Relaxed structures: MgZnO2

A uniaxial stress strained MgZnO2 along [100]. Positive strain is tensile. Indices refer to the conventional cell of the ordered crystal (Cm). On the hexagonal axes of the simpler crystal in which Mg and Zn aren't told apart, [100] is of the type <10-12>. The atoms and the rest of the lattice relaxed, so that the only stress is the imposed one.

MgZnO2 (Cm), -1% uniaxial strain along [100], relaxed in PBEsol (VASP):
{"group": "Cm", "cell": {"a": 11.593, "b": 3.282, "c": 5.615, "beta": 117.81}, "sites": [["Mg", "2a", 0.0035, 0, 0.3372], ["Mg", "2a", 0.2519, 0, 0.9252], ["O", "2a", 0.0568, 0.5, 0.2237], ["O", "2a", 0.0596, 0, 0.7265], ["O", "2a", 0.3053, 0, 0.6385], ["O", "2a", 0.3113, 0.5, 0.1409], ["Zn", "2a", 0.2512, 0.5, 0.4147], ["Zn", "2a", 0.4998, 0, 0.8326]]}

MgZnO2 (Cm), -2% uniaxial strain along [100], relaxed in PBEsol (VASP):
{"group": "Cm", "cell": {"a": 11.476, "b": 3.294, "c": 5.618, "beta": 117.58}, "sites": [["Mg", "2a", 0.2474, 0.5, 0.0734], ["Mg", "2a", 0.4956, 0.5, 0.6617], ["O", "2a", 0.1891, 0, 0.8603], ["O", "2a", 0.1956, 0.5, 0.3633], ["O", "2a", 0.441, 0.5, 0.2739], ["O", "2a", 0.4441, 0, 0.7773], ["Zn", "2a", 0.2482, 0, 0.5841], ["Zn", "2a", 0.4997, 0, 0.1666]]}

MgZnO2 (Cm), -3% uniaxial strain along [100], relaxed in PBEsol (VASP):
{"group": "Cm", "cell": {"a": 11.359, "b": 3.308, "c": 5.623, "beta": 117.44}, "sites": [["Mg", "2a", 0.0055, 0, 0.3396], ["Mg", "2a", 0.2536, 0, 0.9281], ["O", "2a", 0.0549, 0.5, 0.2216], ["O", "2a", 0.0583, 0, 0.7258], ["O", "2a", 0.3032, 0, 0.6348], ["O", "2a", 0.3104, 0.5, 0.1386], ["Zn", "2a", 0.0009, 0.5, 0.8341], ["Zn", "2a", 0.2526, 0.5, 0.4169]]}

MgZnO2 (Cm), -3% uniaxial strain along [100], other dimensions held, relaxed in PBEsol (VASP):
{"group": "Cm", "cell": {"a": 11.359, "b": 3.27, "c": 5.576, "beta": 117.37}, "sites": [["Mg", "2a", 0.2472, 0.5, 0.0728], ["Mg", "2a", 0.4953, 0.5, 0.6611], ["O", "2a", 0.189, 0, 0.8608], ["O", "2a", 0.196, 0.5, 0.3638], ["O", "2a", 0.441, 0.5, 0.2741], ["O", "2a", 0.4443, 0, 0.7778], ["Zn", "2a", 0.2481, 0, 0.5838], ["Zn", "2a", 0.4997, 0, 0.1665]]}
